Crystal record: K2CdGeSe4 (I-4)

The starting structure is a calculated one from the Alexandria database (agm004760737).

The geometry is from HSE06 (420 eV cutoff) under symmetry constraints. Values from r2SCAN, the machine-learned potential PET-OMat-S and r2SCAN+rVV10 follow a separate relaxation.

Computing times, on virtual CPUs of a shared Intel Xeon server
Method | k-points | One run
HSE06 | 3×3×3 | 5.9 min on 1 CPU
r2SCAN | 5×5×5 | 3 min on 6 CPUs
r2SCAN+rVV10 | 5×5×5 | 2.1 min on 1 CPU
HISS | 3×3×3 | 3.6 min on 1 CPU
PET-OMat-S | n/a | under 1 s on 1 CPU
One run is the wall time to compute the 8-atom cell from scratch, at fixed geometry with those k-points, plus any analysis of its bands, orbitals and charges, which differs between methods. Semilocal runs correct the energies, forces and stresses of HSE06 for a coarse k-mesh, and a single run's time leaves them out.

The crystal is tetragonal (I-4). Its primitive cell in fractional coordinates:
a, b, c = 6.92, 6.92, 6.92 Å; α, β, γ = 113.94°, 113.94°, 100.86°
K 0 0 0
K 0.25 0.75 0.5
Ge 0.75 0.25 0.5
Se 0.6737 0.2284 0.1247
Se 0.451 0.3263 0.5547
Se 0.1037 0.549 0.8753
Se 0.7716 0.8963 0.4453
Cd 0.5 0.5 0

Cd has 4 Se at 2.65 Å; Ge has 4 Se at 2.36 Å.

At 0 K, PET-OMat-S finds it unstable against strain.

Property | Method and value
Band gap (eV) | HSE06 gives 2.53, r2SCAN gives 2.06, r2SCAN+rVV10 gives 2.01
Formation energy (eV/atom) | HSE06 gives −0.896, r2SCAN gives −0.937, PET-OMat-S gives −0.794
Volume per atom (Å³) | HSE06 gives 31.35, r2SCAN gives 30.75, PET-OMat-S gives 32.23, r2SCAN+rVV10 gives 29.80

In HSE06 the gap is direct.